Relaxed structures from a DFT study of B on O's site in Si2ON2 (Cmc21)

They can include metastable forms and reference structures, such as a clean host or a free molecule. Learned potentials proposed many of the starting structures, and made any amorphous part.

A periodic cell (BN64O31Si64, charge -2, atomic moments summing to 0.4 μB), relaxed in r2SCAN:
160
Lattice="-8.8846 0 9.712 8.8846 0 9.712 -8.8846 11.0019 0" pbc="T T T"
N -6.347 7.542 0.756
Si -9.835 10.904 1.967
Si -2.946 1.947 2.405
Si -1.582 4.67 2.411
Si -5.978 7.404 2.43
Si -7.199 10.17 2.424
O -4.403 7.064 2.655
O -8.785 9.859 2.696
N -1.927 0.777 3.134
N 2.082 0.66 3.206
N -2.565 3.479 3.151
N -6.914 6.176 3.193
N -6.319 8.905 3.199
Si -1.575 0.805 4.793
Si 1.598 0.814 4.838
Si -2.872 3.576 4.838
Si -6.015 3.567 4.871
Si -7.306 6.323 4.864
Si -1.565 6.331 4.85
Si -5.99 9.066 4.87
O 0.017 1.109 5.041
O -4.444 3.895 5.12
O -8.873 6.651 5.098
O -4.42 9.396 5.129
N -6.384 2.057 5.624
N -2.467 2.074 5.586
N 2.473 2.08 5.615
N -6.938 4.811 5.622
N -1.949 4.824 5.594
N -6.376 7.559 5.621
N -2.489 7.572 5.605
N -10.843 10.33 5.589
N -6.91 10.315 5.618
Si -10.455 10.183 7.24
Si -6.001 1.906 7.303
Si -2.842 1.925 7.257
Si 2.833 1.931 7.283
Si -7.307 4.655 7.297
Si -1.578 4.691 7.269
Si 1.565 4.682 7.278
Si -11.735 7.437 7.27
Si -6.012 7.413 7.294
Si -2.865 7.445 7.289
Si -7.305 10.168 7.283
Si -1.591 10.196 7.294
O -4.414 1.611 7.506
O 4.408 1.646 7.491
O -8.887 4.341 7.522
O -0.006 4.374 7.506
O -4.438 7.094 7.52
O -8.879 9.862 7.505
N -1.921 0.688 8.028
N -6.362 3.428 8.048
N -2.469 3.431 8.023
N 2.439 3.421 8.049
N -10.815 6.189 8.035
N -6.932 6.168 8.047
N -1.942 6.193 8.029
N 1.963 6.175 8.043
N -11.338 8.935 8.032
N -6.398 8.92 8.046
N -2.513 8.947 8.041
N -6.901 0.672 8.072
N 1.951 0.671 8.051
Si 7.194 0.953 9.633
Si -1.555 0.838 9.698
Si 1.592 0.827 9.726
Si -5.934 3.579 9.716
Si -2.825 3.603 9.698
Si 2.829 3.603 9.713
Si 5.913 3.623 9.683
Si -10.444 6.307 9.704
Si -7.294 6.302 9.722
Si 1.57 6.337 9.713
Si -1.57 6.36 9.71
Si -14.836 9.052 9.707
Si -11.687 9.071 9.697
Si -6.015 9.068 9.719
Si -7.254 0.848 9.799
Si -2.859 9.094 9.756
O -4.378 4.018 9.911
O 4.365 4.091 9.881
O 0.008 6.708 9.925
O -13.258 9.34 9.926
O -4.455 9.391 9.941
O 0.018 1.171 9.958
O -8.87 6.598 9.961
N 6.055 2.084 10.403
N -1.87 4.821 10.447
N -1.976 10.383 10.372
B -8.944 1.226 10.498
N -6.121 2.046 10.451
N -2.485 2.079 10.457
N 2.524 2.076 10.48
N -10.856 4.809 10.453
N -6.91 4.793 10.472
N 1.875 4.813 10.475
N -11.32 7.573 10.469
N -6.411 7.569 10.473
N -2.513 7.561 10.456
N -15.651 10.304 10.492
N -10.792 10.329 10.463
N -6.936 10.318 10.479
Si -5.921 1.922 12.144
Si -2.813 1.94 12.141
Si -7.315 4.653 12.137
Si -1.557 4.711 12.135
Si -11.722 7.428 12.131
Si -5.993 7.394 12.14
Si -10.427 10.175 12.138
Si 2.852 1.918 12.169
Si 1.563 4.676 12.157
Si -2.883 7.487 12.163
Si -7.291 10.149 12.156
O -4.454 6.962 12.31
O -8.893 4.345 12.378
O 0.003 4.351 12.429
O -8.865 9.798 12.387
O -4.361 1.613 12.481
O 4.398 1.594 12.515
N -1.873 0.696 12.88
N 1.91 0.674 12.905
N -6.376 3.422 12.892
N 2.485 3.432 12.909
N -2.477 3.458 12.871
N -10.792 6.197 12.885
N -6.964 6.174 12.891
N -1.934 6.197 12.881
N -11.384 8.948 12.886
N -6.346 8.919 12.908
N -2.619 8.929 12.886
Si -2.866 3.609 14.536
Si -1.573 6.362 14.547
Si -2.877 9.08 14.486
Si -1.562 0.837 14.569
Si 1.568 0.816 14.591
Si -6.016 3.578 14.564
Si -7.309 6.328 14.564
Si -11.736 9.083 14.567
Si -5.987 9.079 14.593
O 0.003 1.175 14.844
O -4.443 3.917 14.797
O -8.88 6.652 14.832
O -4.445 9.408 14.929
N -2.517 2.088 15.273
N -6.94 4.817 15.32
N -1.937 4.834 15.307
N -6.379 7.557 15.324
N -2.479 7.582 15.334
N -10.809 10.322 15.307
N -6.958 10.306 15.337
Si -2.909 1.962 16.94
Si -1.576 4.682 16.981
Si -5.999 7.421 16.995
Si -7.313 10.186 17.029
O -8.896 9.883 17.248
O -4.426 7.111 17.252
N -2.012 0.722 17.659
N -2.541 3.463 17.723
N -6.387 8.92 17.758

A periodic cell (BN64O31Si64, atomic moments summing to 0.4 μB), relaxed in r2SCAN:
160
Lattice="-8.8846 0 9.712 8.8846 0 9.712 -8.8846 11.0019 0" pbc="T T T"
N -6.376 7.563 0.759
Si -1.577 4.66 2.425
Si -6.013 7.429 2.434
Si -7.296 10.189 2.414
Si -2.958 1.927 2.461
O -8.884 9.897 2.629
O -4.44 7.1 2.679
N -1.968 0.697 3.167
N 1.968 0.699 3.168
N -2.52 3.435 3.185
N -6.94 6.192 3.191
N -6.396 8.938 3.188
Si -1.575 0.833 4.84
Si 1.575 0.834 4.84
Si -6.015 3.584 4.856
Si -2.871 3.584 4.861
Si -7.313 6.329 4.865
Si -1.571 6.331 4.853
Si -11.752 9.08 4.858
Si -6.017 9.082 4.859
O 0 1.146 5.065
O -4.443 3.907 5.11
O -8.884 6.654 5.11
O -4.443 9.405 5.103
N -6.377 2.068 5.602
N -2.477 2.078 5.609
N 2.476 2.08 5.61
N -6.941 4.818 5.619
N -1.942 4.823 5.609
N -6.389 7.573 5.615
N -2.505 7.564 5.607
N -10.829 10.328 5.606
N -6.939 10.33 5.607
Si -5.968 1.933 7.263
Si -2.83 1.929 7.284
Si 2.829 1.931 7.284
Si -7.311 4.659 7.293
Si -1.569 4.681 7.281
Si 1.568 4.682 7.281
Si -11.748 7.417 7.288
Si -6.021 7.418 7.287
Si -2.874 7.415 7.281
Si -10.454 10.174 7.279
Si -7.315 10.175 7.279
Si -1.587 10.174 7.292
O -4.4 1.621 7.512
O 4.399 1.622 7.511
O -8.885 4.329 7.532
O 0 4.362 7.519
O -4.447 7.096 7.529
O -8.884 9.838 7.514
N -6.813 0.654 8.029
N -1.922 0.681 8.044
N 1.922 0.682 8.044
N 6.812 0.652 8.028
N -6.358 3.428 8.044
N -2.458 3.428 8.046
N 2.46 3.43 8.046
N -10.824 6.173 8.043
N -6.946 6.175 8.043
N -1.948 6.181 8.042
N 1.947 6.182 8.042
N -11.37 8.929 8.035
N -6.398 8.93 8.035
N -2.493 8.916 8.042
Si -1.57 0.829 9.722
Si 1.57 0.83 9.722
Si -7.106 0.868 9.721
Si 7.107 0.867 9.72
B -8.885 1.54 9.733
Si -5.936 3.601 9.711
Si -2.83 3.593 9.716
Si 2.831 3.594 9.716
Si 5.936 3.6 9.711
Si -10.458 6.308 9.718
Si -7.311 6.309 9.718
Si -1.565 6.337 9.713
Si 1.565 6.338 9.713
Si -14.876 9.064 9.71
Si -11.732 9.07 9.709
Si -6.037 9.071 9.709
Si -2.893 9.062 9.71
O -4.382 4.019 9.923
O 4.383 4.02 9.924
O 0 6.703 9.947
O -13.304 9.384 9.941
O -4.465 9.384 9.942
O 0 1.163 9.979
O -8.885 6.613 9.975
N -6.118 2.064 10.48
N -2.509 2.069 10.478
N 2.509 2.071 10.478
N 6.118 2.063 10.479
N -10.848 4.797 10.467
N -6.921 4.798 10.467
N -1.888 4.819 10.471
N 1.888 4.82 10.471
N -11.37 7.562 10.47
N -6.4 7.563 10.469
N -2.509 7.562 10.471
N -15.75 10.327 10.474
N -10.82 10.317 10.471
N -6.949 10.318 10.472
N -2.018 10.326 10.474
Si -7.307 4.661 12.137
Si -11.75 7.419 12.141
Si -6.019 7.42 12.14
Si -2.872 7.427 12.146
Si -10.447 10.165 12.145
Si -7.322 10.166 12.145
Si -1.588 10.188 12.126
Si -5.927 1.928 12.174
Si -2.834 1.923 12.164
Si 2.833 1.925 12.164
Si -1.561 4.686 12.151
Si 1.561 4.687 12.152
O -8.885 4.323 12.369
O 0 4.356 12.43
O -4.446 7.1 12.391
O -8.885 9.801 12.384
O -4.382 1.582 12.518
O 4.381 1.582 12.517
N -1.891 0.683 12.898
N 1.891 0.684 12.897
N -6.364 3.437 12.897
N -2.486 3.444 12.898
N 2.487 3.446 12.898
N -10.819 6.176 12.891
N -6.95 6.177 12.891
N -1.944 6.191 12.903
N -11.389 8.933 12.893
N -6.379 8.934 12.893
N -2.488 8.936 12.9
Si -1.563 0.824 14.581
Si 1.564 0.825 14.581
Si -6.013 3.585 14.574
Si -2.869 3.583 14.568
Si -7.313 6.332 14.565
Si -1.571 6.327 14.577
Si -11.756 9.077 14.567
Si -6.012 9.079 14.567
O -4.441 3.907 14.822
O -8.885 6.66 14.816
O -4.44 9.405 14.815
O 0 1.161 14.864
N -2.508 2.067 15.314
N -6.942 4.825 15.321
N -1.942 4.817 15.33
N -6.379 7.566 15.319
N -2.496 7.571 15.327
N -10.821 10.31 15.322
N -6.947 10.311 15.323
Si -2.918 1.932 16.975
Si -1.574 4.657 17.005
Si -6.011 7.417 16.993
Si -7.297 10.176 17.005
O -4.438 7.096 17.241
O -8.884 9.928 17.264
N -2.527 3.427 17.756
N -6.391 8.918 17.754

A periodic cell (BN64O31Si64, charge +2, atomic moments summing to 0.7 μB), relaxed in r2SCAN:
160
Lattice="-8.8846 0 9.712 8.8846 0 9.712 -8.8846 11.0019 0" pbc="T T T"
N -6.377 7.543 0.769
Si -1.569 4.685 2.422
Si -6.007 7.411 2.447
Si -2.867 1.942 2.46
Si -7.297 10.168 2.456
O -8.885 9.85 2.593
O -4.433 7.1 2.683
N -1.93 0.69 3.178
N 1.929 0.69 3.178
N -2.501 3.452 3.182
N -6.948 6.184 3.188
N -6.371 8.932 3.195
Si -6.006 3.601 4.836
Si -1.564 6.335 4.846
Si -1.569 0.828 4.857
Si 1.567 0.828 4.857
Si -2.861 3.599 4.858
Si -7.314 6.339 4.861
Si -11.78 9.086 4.869
Si -5.989 9.087 4.869
O -0.001 1.127 5.105
O -4.436 3.911 5.107
O -8.884 6.671 5.119
O -4.414 9.436 5.121
N -6.357 2.074 5.593
N -2.455 2.094 5.598
N 2.453 2.095 5.597
N -6.947 4.82 5.604
N -1.944 4.84 5.61
N -6.36 7.57 5.606
N -2.494 7.573 5.607
N -10.847 10.327 5.607
N -6.922 10.327 5.607
Si -5.885 2.005 7.23
Si -2.768 1.951 7.276
Si 2.767 1.951 7.275
Si -7.317 4.684 7.275
Si -1.561 4.689 7.278
Si 1.561 4.689 7.278
Si -11.76 7.432 7.283
Si -6.009 7.433 7.283
Si -2.856 7.398 7.273
Si -10.447 10.171 7.274
Si -7.323 10.171 7.274
Si -1.751 10.229 7.283
O -4.342 1.69 7.504
O 4.342 1.69 7.502
O -8.885 4.346 7.538
O 0 4.362 7.507
O -4.428 7.143 7.549
O -8.885 9.812 7.497
N -6.603 0.657 8.029
N -1.894 0.685 8.034
N 1.894 0.686 8.034
N 6.601 0.655 8.029
N -6.381 3.441 8.031
N -2.446 3.446 8.05
N 2.446 3.447 8.05
N -10.838 6.186 8.032
N -6.932 6.187 8.032
N -1.933 6.185 8.046
N 1.933 6.185 8.046
N -11.376 8.938 8.031
N -6.392 8.94 8.031
N -2.41 8.893 8.061
Si -7.028 0.78 9.678
Si -1.561 0.829 9.715
Si 1.561 0.83 9.715
Si 7.026 0.78 9.677
Si -11.764 3.619 9.701
Si -6.006 3.62 9.701
Si -2.851 3.575 9.711
Si 2.851 3.576 9.711
Si -10.456 6.342 9.702
Si -7.314 6.343 9.702
Si -1.565 6.313 9.721
Si 1.565 6.314 9.721
Si -14.871 9.016 9.723
Si -2.898 9.015 9.723
Si -11.735 9.081 9.7
Si -6.034 9.081 9.7
O -4.432 3.897 9.939
O 4.432 3.898 9.939
O -8.885 6.665 9.944
O -13.319 9.399 9.901
O -4.449 9.399 9.901
O 0 1.159 10.003
O 0 6.677 9.966
N -6.414 2.109 10.489
N -2.505 2.061 10.461
N 2.505 2.062 10.461
N 6.412 2.108 10.489
N -10.827 4.832 10.46
N -6.944 4.832 10.46
N -1.931 4.812 10.474
N 1.93 4.812 10.474
N -2.508 7.542 10.481
N -11.386 7.574 10.462
N -6.383 7.575 10.462
N -15.74 10.302 10.496
N -10.831 10.324 10.466
N -6.938 10.324 10.466
N -2.029 10.301 10.496
Si -2.875 1.924 12.132
Si 2.875 1.925 12.133
Si -7.317 4.686 12.134
Si -1.566 4.671 12.146
Si 1.566 4.672 12.146
Si -11.748 7.426 12.134
Si -6.022 7.426 12.134
Si -10.453 10.179 12.134
Si -7.316 10.18 12.134
Si -6.019 1.942 12.172
Si -2.879 7.41 12.16
Si -1.588 10.167 12.168
O -4.451 1.591 12.372
O 4.45 1.591 12.373
O -8.885 4.339 12.37
O 0 4.338 12.406
O -4.452 7.1 12.396
O -8.885 9.858 12.392
N -1.946 0.685 12.899
N 1.945 0.686 12.899
N -2.511 3.435 12.884
N 2.511 3.436 12.884
N -6.384 3.453 12.894
N -10.814 6.193 12.887
N -6.956 6.193 12.887
N -1.937 6.183 12.9
N -11.377 8.938 12.891
N -6.392 8.939 12.891
N -2.514 8.931 12.907
Si -2.879 3.6 14.548
Si -1.565 0.856 14.558
Si 1.565 0.857 14.559
Si -6.024 3.599 14.57
Si -7.321 6.336 14.558
Si -1.57 6.339 14.573
Si -11.742 9.07 14.554
Si -6.027 9.071 14.554
O 0 1.197 14.843
O -4.449 3.91 14.819
O -8.885 6.68 14.818
O -4.471 9.435 14.833
N -2.528 2.074 15.305
N -6.941 4.84 15.322
N -1.938 4.819 15.316
N -6.392 7.574 15.319
N -2.525 7.569 15.319
N -10.76 10.307 15.322
N -7.009 10.309 15.323
Si -3 2.004 16.942
Si -1.568 4.683 16.987
Si -6.03 7.399 16.985
Si -7.134 10.23 16.996
O -4.457 7.143 17.261
O -8.885 10.461 17.601
N -2.504 3.439 17.743
N -6.474 8.895 17.773
B -0.001 0.343 18.7

A periodic cell (BN32O15Si32, charge +1), relaxed in r2SCAN:
80
Lattice="8.8846 -5.5009 0 -8.8846 -5.5009 0 0 -5.5009 -9.712" pbc="T T T"
Si -7.124 -10.253 -9.658
Si 7.125 -10.254 -9.659
O -4.332 -12.631 -9.55
O 4.332 -12.63 -9.552
O 0 -9.765 -9.495
N -1.865 -11.689 -8.963
N 1.865 -11.689 -8.964
N -2.528 -8.961 -8.964
N 2.528 -8.962 -8.964
N -2.525 -14.415 -8.927
N 2.527 -14.415 -8.928
N -6.573 -11.705 -8.922
N 6.572 -11.704 -8.922
B 0 -5.05 -8.863
O 0 -5.967 -7.763
Si -1.55 -11.842 -7.278
Si 1.55 -11.842 -7.278
Si -2.785 -9.078 -7.276
Si 2.785 -9.079 -7.276
Si -5.938 -9.017 -7.265
Si 5.938 -9.017 -7.265
Si -1.757 -6.24 -7.344
Si 1.757 -6.241 -7.344
O 0 -12.227 -6.996
O -4.365 -9.28 -6.981
O 4.366 -9.279 -6.982
N -2.515 -13.042 -6.519
N 2.514 -13.041 -6.519
N -6.815 -10.302 -6.507
N -1.899 -10.331 -6.526
N 1.899 -10.332 -6.526
N 6.815 -10.302 -6.507
N -2.268 -7.601 -6.492
N 2.269 -7.601 -6.492
Si -5.97 -7.407 -4.853
Si 5.971 -7.408 -4.852
Si -1.592 -4.646 -4.858
Si 1.593 -4.646 -4.858
Si -1.567 -10.199 -4.841
Si 1.568 -10.199 -4.841
Si -2.796 -7.429 -4.844
Si 2.797 -7.43 -4.845
O -4.379 -7.099 -4.691
O 4.38 -7.1 -4.691
O 0 -4.322 -4.748
O 0 -9.904 -4.56
N -1.987 -11.687 -4.076
N 1.988 -11.687 -4.076
N -6.363 -8.921 -4.103
N -2.471 -8.941 -4.098
N 2.471 -8.941 -4.097
N 6.364 -8.921 -4.103
N -1.908 -6.164 -4.1
N 1.909 -6.165 -4.1
Si -2.844 -9.087 -2.429
Si 2.844 -9.087 -2.428
Si -7.304 -6.351 -2.41
Si 7.304 -6.351 -2.411
Si -1.561 -6.316 -2.43
Si 1.56 -6.316 -2.431
Si -2.893 -3.589 -2.436
Si 2.892 -3.589 -2.436
O 0 -12.18 -2.178
O -4.419 -9.4 -2.182
O 4.419 -9.4 -2.182
O 0 -6.608 -2.15
N -6.364 -7.589 -1.671
N -2.429 -7.592 -1.688
N 2.428 -7.591 -1.688
N 6.364 -7.59 -1.671
N -1.966 -4.822 -1.676
N 1.965 -4.822 -1.676
N -1.945 -10.338 -1.649
N 1.945 -10.338 -1.648
Si -2.772 -7.422 -0.024
Si 2.771 -7.422 -0.024
Si -1.56 -4.665 -0.014
Si 1.56 -4.665 -0.014
Si -3.008 -1.998 -0.033
Si 3.008 -1.999 -0.033

A periodic cell (BN64O31Si64, charge +1), relaxed in r2SCAN:
160
Lattice="-8.8846 0 9.712 8.8846 0 9.712 -8.8846 11.0019 0" pbc="T T T"
N -6.364 7.553 0.74
B -0.001 0.478 0.828
O -8.885 10.486 1.909
Si -7.122 10.258 2.348
Si -2.942 1.978 2.447
Si -1.578 4.689 2.431
Si -6.042 7.419 2.419
O -4.458 7.195 2.68
N -2.021 0.709 3.188
N 2.021 0.709 3.188
N -2.514 3.459 3.194
N -6.943 6.179 3.177
N -6.555 8.911 3.198
Si -1.588 0.851 4.853
Si 1.588 0.852 4.853
Si -6.019 3.584 4.856
Si -2.876 3.603 4.869
Si -7.316 6.324 4.852
Si -1.575 6.347 4.851
Si -11.708 9.078 4.86
Si -6.062 9.079 4.86
O 0 1.161 4.997
O -4.48 9.412 5.017
O -4.449 3.915 5.113
O -8.884 6.667 5.087
N -6.39 2.075 5.612
N -2.492 2.09 5.616
N 2.492 2.091 5.616
N -6.952 4.819 5.608
N -1.94 4.838 5.61
N -6.392 7.566 5.603
N -2.52 7.58 5.597
N -10.811 10.338 5.605
N -6.958 10.339 5.605
Si -6.007 1.936 7.281
Si -2.868 1.934 7.288
Si 2.868 1.935 7.288
Si -7.316 4.665 7.282
Si -1.57 4.682 7.279
Si 1.57 4.683 7.279
Si -11.735 7.415 7.28
Si -6.034 7.416 7.28
Si -2.883 7.419 7.265
Si -10.45 10.194 7.279
Si -7.32 10.194 7.279
Si -1.583 10.176 7.299
O -4.439 1.601 7.526
O 4.438 1.602 7.525
O -8.885 4.316 7.532
O 0 4.362 7.528
O -4.457 7.11 7.525
O -8.885 9.9 7.528
N -1.953 0.689 8.041
N 1.953 0.689 8.041
N -6.363 3.445 8.038
N -2.488 3.439 8.037
N 2.488 3.44 8.037
N -10.823 6.17 8.037
N -6.946 6.17 8.037
N -1.945 6.192 8.029
N 1.945 6.193 8.029
N -11.311 8.913 8.021
N -6.458 8.914 8.021
N -2.523 8.928 8.031
N -6.928 0.693 8.058
Si -1.562 0.844 9.709
Si 1.563 0.845 9.709
Si -5.96 3.622 9.7
Si -2.841 3.593 9.711
Si 2.842 3.594 9.711
Si -10.448 6.304 9.71
Si -7.321 6.305 9.71
Si -1.564 6.334 9.698
Si 1.563 6.335 9.698
Si -14.754 9.007 9.67
Si -3.016 9.005 9.67
Si -11.63 9.052 9.697
Si -6.14 9.053 9.697
Si -7.096 0.793 9.764
Si 7.094 0.792 9.764
O 0 1.221 9.935
O -4.4 3.989 9.945
O 4.401 3.99 9.945
O -8.884 6.615 9.949
O 0 6.711 9.949
O -13.199 9.299 9.892
O -4.57 9.298 9.891
N -6.27 2.114 10.475
N -2.505 2.074 10.467
N 2.505 2.075 10.467
N 6.268 2.113 10.475
N -10.839 4.809 10.47
N -6.929 4.811 10.471
N -1.892 4.818 10.457
N 1.893 4.819 10.458
N -11.32 7.558 10.482
N -6.45 7.559 10.483
N -2.522 7.551 10.452
N -15.439 10.325 10.481
N -10.765 10.324 10.463
N -7.004 10.325 10.464
N -2.331 10.323 10.481
Si -2.836 1.933 12.148
Si 2.835 1.934 12.148
Si -7.307 4.69 12.143
Si -1.56 4.673 12.137
Si 1.561 4.674 12.137
Si -11.75 7.447 12.14
Si -6.019 7.449 12.14
Si -2.843 7.418 12.132
Si -10.438 10.184 12.148
Si -7.332 10.185 12.148
Si -1.763 10.257 12.06
Si -5.943 1.979 12.159
O -4.399 1.605 12.438
O 4.398 1.604 12.438
O 0 4.344 12.417
O -8.885 4.363 12.38
O -4.426 7.195 12.393
O -8.885 9.826 12.433
N -1.907 0.696 12.899
N 1.907 0.697 12.899
N -2.489 3.444 12.895
N 2.491 3.445 12.895
N -6.37 3.46 12.906
N -10.844 6.194 12.896
N -6.925 6.195 12.897
N -1.94 6.178 12.889
N -2.329 8.91 12.911
N -11.381 8.956 12.89
N -6.388 8.957 12.891
Si -1.569 0.828 14.581
Si 1.569 0.828 14.581
Si -6.008 3.604 14.581
Si -2.864 3.583 14.568
Si -7.31 6.348 14.563
Si -1.567 6.323 14.564
Si -11.775 9.093 14.557
Si -5.994 9.094 14.557
O -4.404 9.411 14.73
O -4.434 3.915 14.824
O -8.885 6.678 14.802
O 0 1.135 14.863
N -2.494 2.074 15.325
N -6.944 4.838 15.322
N -1.932 4.819 15.319
N -6.366 7.581 15.309
N -2.492 7.565 15.316
N -10.852 10.325 15.339
N -6.918 10.325 15.339
Si -2.878 1.935 16.993
Si -1.569 4.664 16.994
Si -6.002 7.42 16.977
Si -7.303 10.177 17.011
O -4.428 7.11 17.237
O -8.885 9.869 17.274
N -2.521 3.444 17.75
N -6.361 8.93 17.743
N -1.959 0.692 17.77
Si -2.925 3.622 19.412

A periodic cell (BN32O15Si32, charge +3), relaxed in r2SCAN:
80
Lattice="8.8846 -5.5009 0 -8.8846 -5.5009 0 0 -5.5009 -9.712" pbc="T T T"
O -4.52 -12.557 -9.405
O 4.52 -12.554 -9.41
O 0 -9.805 -9.45
N -2.372 -14.403 -8.977
N 2.373 -14.403 -8.975
N -1.989 -11.639 -8.958
N 1.988 -11.641 -8.957
N -2.454 -8.895 -8.958
N 2.454 -8.896 -8.958
N -1.471 -6.252 -9.017
N 1.47 -6.249 -9.019
B 0.001 -6.586 -8.692
Si -1.577 -11.781 -7.29
Si 1.575 -11.781 -7.29
Si -2.919 -9.091 -7.307
Si 2.919 -9.092 -7.307
Si -6.071 -9.023 -7.305
Si 6.072 -9.023 -7.307
O 0 -6.775 -7.284
O -4.502 -9.404 -7.157
O 4.503 -9.404 -7.158
Si -1.717 -6.304 -7.195
Si 1.717 -6.305 -7.195
O -0.001 -12.085 -7.083
N -2.479 -13.04 -6.532
N 2.477 -13.039 -6.533
N -6.986 -10.288 -6.538
N -1.978 -10.282 -6.527
N 1.978 -10.283 -6.527
N 6.987 -10.288 -6.537
N -2.583 -7.553 -6.531
N 2.583 -7.553 -6.532
Si -1.568 -10.126 -4.86
Si 1.569 -10.126 -4.86
Si -6.041 -7.385 -4.857
Si 6.041 -7.384 -4.856
Si -2.923 -7.398 -4.815
Si 2.923 -7.399 -4.816
Si -1.57 -4.643 -4.822
Si 1.571 -4.643 -4.822
O 0 -9.754 -4.651
O -4.477 -7.031 -4.592
O 4.477 -7.031 -4.592
O 0.001 -4.32 -4.61
N -1.892 -11.655 -4.113
N 1.892 -11.655 -4.113
N -6.368 -8.913 -4.116
N -2.53 -8.91 -4.1
N 2.531 -8.91 -4.099
N 6.368 -8.913 -4.115
N -1.935 -6.172 -4.116
N 1.936 -6.173 -4.117
Si -2.888 -9.052 -2.424
Si 2.888 -9.054 -2.424
Si -7.332 -6.294 -2.45
Si -1.567 -6.319 -2.43
Si 1.566 -6.319 -2.43
Si 7.333 -6.293 -2.449
Si -2.876 -3.575 -2.446
Si 2.876 -3.576 -2.446
O 0 -6.682 -2.172
O 0 -12.126 -2.074
O -4.447 -9.403 -2.14
O 4.447 -9.403 -2.14
N -1.889 -10.269 -1.684
N 1.888 -10.27 -1.683
N -6.395 -7.541 -1.709
N -2.541 -7.532 -1.672
N 2.54 -7.533 -1.673
N 6.396 -7.541 -1.71
N -1.922 -4.794 -1.692
N 1.922 -4.795 -1.692
Si -1.299 -9.974 -0.106
Si 1.298 -9.971 -0.105
Si -2.839 -1.964 -0.069
Si 2.839 -1.965 -0.068
Si -2.908 -7.371 -0.004
Si 2.907 -7.371 -0.005
Si -1.562 -4.663 -0.021
Si 1.562 -4.664 -0.02

A periodic cell (BN32O15Si32, charge +3), relaxed in r2SCAN:
80
Lattice="8.8846 -5.5009 0 -8.8846 -5.5009 0 0 -5.5009 -9.712" pbc="T T T"
Si -2.801 -12.907 -9.685
Si 2.793 -12.907 -9.686
Si -1.576 -10.158 -9.699
Si 1.561 -10.158 -9.698
Si -2.932 -7.457 -9.655
Si 2.924 -7.459 -9.656
Si -7.391 -10.222 -9.618
Si 7.38 -10.22 -9.62
O -0.008 -9.793 -9.53
O -4.386 -12.682 -9.411
O 4.378 -12.678 -9.411
N -2.325 -14.424 -8.933
N 2.314 -14.422 -8.934
N -6.927 -11.699 -8.943
N -1.906 -11.671 -8.933
N 1.898 -11.669 -8.934
N 6.92 -11.697 -8.943
N -2.503 -8.937 -8.931
N 2.491 -8.938 -8.931
Si -1.57 -11.831 -7.257
Si 1.558 -11.83 -7.257
Si -6.065 -9.095 -7.26
Si -2.906 -9.101 -7.27
Si 2.898 -9.1 -7.27
Si 6.055 -9.097 -7.257
Si -1.579 -6.364 -7.241
Si 1.571 -6.363 -7.24
O -4.49 -9.435 -7.11
O 4.48 -9.439 -7.107
O -0.004 -6.709 -7.085
O -0.006 -12.153 -6.971
N -2.506 -13.081 -6.513
N 2.497 -13.079 -6.516
N -6.993 -10.331 -6.51
N -1.972 -10.329 -6.502
N 1.959 -10.327 -6.506
N 6.984 -10.332 -6.51
N -2.53 -7.585 -6.517
N 2.525 -7.582 -6.518
Si -1.576 -10.181 -4.857
Si 1.567 -10.18 -4.859
Si -5.965 -7.454 -4.863
Si 5.957 -7.454 -4.86
Si -2.85 -7.404 -4.845
Si 2.843 -7.403 -4.844
Si -1.562 -4.655 -4.824
Si 1.554 -4.654 -4.824
O -4.418 -7.09 -4.563
O 4.411 -7.088 -4.559
O -0.004 -9.935 -4.532
O -0.004 -4.263 -4.541
N -1.968 -11.71 -4.091
N 1.963 -11.709 -4.093
N -6.319 -8.954 -4.076
N 6.31 -8.956 -4.076
N -2.455 -8.921 -4.089
N 2.446 -8.919 -4.091
N -1.913 -6.177 -4.088
N 1.905 -6.176 -4.088
Si -7.171 -6.41 -2.461
Si 7.162 -6.409 -2.459
Si -2.797 -8.998 -2.439
Si 2.787 -8.999 -2.44
Si -1.565 -6.28 -2.414
Si 1.557 -6.28 -2.414
Si -2.994 -3.632 -2.414
Si 2.983 -3.632 -2.413
O -4.312 -9.483 -2.112
O 4.301 -9.483 -2.112
O -0.004 -6.581 -2.11
O -0.003 -11.872 -2
N -1.613 -10.252 -1.707
N 1.603 -10.253 -1.711
N -6.295 -7.577 -1.647
N 6.285 -7.577 -1.647
N -2.454 -7.548 -1.648
N 2.446 -7.548 -1.649
N -2.013 -4.803 -1.65
N 2.003 -4.804 -1.648
B 0 -10.514 -1.519
